Relaxed structures: BaMg2AgGe

In BaMg2AgGe, every Mg atom was replaced by Al, Zn or Cd. Each began in the structure of BaMg2AgGe, and the atoms and the lattice relaxed within its symmetry.

BaAl2AgGe (I4mm), relaxed in PBEsol:
{"group": "I4mm", "cell": {"a": 4.379, "c": 11.5}, "sites": [["Ag", "2a", 0, 0, 0.6315], ["Al", "4b", 0, 0.5, 0.2544], ["Ba", "2a", 0, 0, 0.9983], ["Ge", "2a", 0, 0, 0.3945]]}

BaZn2AgGe (I4mm), relaxed in PBEsol:
{"group": "I4mm", "cell": {"a": 4.409, "c": 11.059}, "sites": [["Ag", "2a", 0, 0, 0.6275], ["Ba", "2a", 0, 0, 0.0021], ["Ge", "2a", 0, 0, 0.3836], ["Zn", "4b", 0, 0.5, 0.2599]]}

BaCd2AgGe (I4mm), relaxed in PBEsol:
{"group": "I4mm", "cell": {"a": 4.579, "c": 11.653}, "sites": [["Ag", "2a", 0, 0, 0.6178], ["Ba", "2a", 0, 0, 0.002], ["Cd", "4b", 0, 0.5, 0.2592], ["Ge", "2a", 0, 0, 0.3949]]}

BaZn2AgGe (I4mm), held on the lattice of BaMg2AgGe, relaxed in r2SCAN:
{"group": "I4mm", "cell": {"a": 4.592, "c": 12.132}, "sites": [["Ag", "2a", 0, 0, 0.6378], ["Ba", "2a", 0, 0, 0.0018], ["Ge", "2a", 0, 0, 0.3745], ["Zn", "4b", 0, 0.5, 0.2594]]}

BaZn2AgGe (I4mm), held on the lattice of BaMg2AgGe, relaxed in PBEsol:
{"group": "I4mm", "cell": {"a": 4.562, "c": 11.921}, "sites": [["Ag", "2a", 0, 0, 0.6341], ["Ba", "2a", 0, 0, 0.0009], ["Ge", "2a", 0, 0, 0.3789], ["Zn", "4b", 0, 0.5, 0.2596]]}
